Crystal record: LuGa2N3 (Imm2)

LuGa2N3 was built from ScIn2N3 (Imm2; itself made from InN by substitution) by replacing In by Al, then replacing Sc by Lu, then replacing Al by Ga.

Structure relaxed by HSE06 in our DFT code. Also run on that structure: MVS (VASP). Relaxed separately: r2SCAN (our DFT code) and the machine-learned potential SevenNet-0+D3(BJ).

Computing times, on virtual CPUs of a shared AMD EPYC server
Method | k-points | One run
HSE06 (our DFT code) | 8×8×8 | 67 s on 4 CPUs
r2SCAN (our DFT code) | 8×8×8 | 62 s on 1 CPU
MVS (VASP) | 8×8×8 | not given
revTPSS (VASP) | 8×8×8 | not given
DD-PBE0 (our DFT code) | 4×4×4 | 40 s on 1 CPU
HSE06+BSE (VASP) | 8×8×8 | not given
SevenNet-0+D3(BJ) | n/a | under 1 s on 1 CPU
One run is the wall time to compute the 6-atom cell from scratch, at fixed geometry with those k-points, plus any analysis of its bands, orbitals and charges, which differs between methods. One run of DD-PBE0 (our DFT code) leaves out the run for its permittivity. The time of a method with +BSE in its name includes its semilocal bands and screening, but not the run whose gap it borrows.

MVS is the meta-GGA “made very simple”, a forerunner of SCAN.

Property | Method and value
Band gap (eV) | HSE06 gives 2.84, r2SCAN gives 2.14, MVS gives 2.41
Formation energy (eV/atom) | HSE06 gives −0.808, r2SCAN gives −0.936, SevenNet-0+D3(BJ) gives −0.916
Volume per atom (Å³) | HSE06 gives 13.03, r2SCAN gives 12.97, SevenNet-0+D3(BJ) gives 13.06
Bulk modulus (GPa) | SevenNet-0+D3(BJ) gives 150
Harmonic-mean electron mass (m_e) | r2SCAN gives 0.241, MVS gives 0.248
Harmonic-mean hole mass (m_e) | r2SCAN gives 1.33, MVS gives 1.44
Shear modulus (GPa) | SevenNet-0+D3(BJ) gives 53
Debye temperature from elasticity (K) | SevenNet-0+D3(BJ) gives 377
Highest TO phonon at Γ (cm⁻¹) | HSE06 gives 658, r2SCAN gives 648, SevenNet-0+D3(BJ) gives 610

In HSE06 the gap is indirect. Excitons were added by the Bethe-Salpeter equation (HSE06+BSE, in VASP), on r2SCAN bands moved rigidly to the gap of HSE06. The equation's k-mesh and limited bands can put its refractive index 5% off, or 10% near the absorption edge. HSE06's gap is often 1 to 3 eV too narrow in a wide-gap crystal, and about 1 eV in a thin film, which puts the excitons too low by as much, and an index up to 15% too high. In HSE06+BSE, the mean refractive index at 589 nm is 2.58.

At 0 K, HSE06 finds no imaginary vibration at the zone centre.

The crystal is orthorhombic (Imm2). Its primitive cell in POSCAR format:
LuGa2N3
1.0
-3.3257 0 0
0 0 -4.6632
1.6628 -5.0427 -2.3316
N Lu Ga
3 1 2
Direct
0.8188 0.4511 0.6376
0.5 0.7057 0
0.1812 0.0887 0.3624
0 0.0013 0
0.3293 0.6724 0.6586
0.6707 0.3309 0.3414

Lu has 4 N at 2.16 to 2.22 Å; Ga has 4 N at 1.95 to 1.99 Å.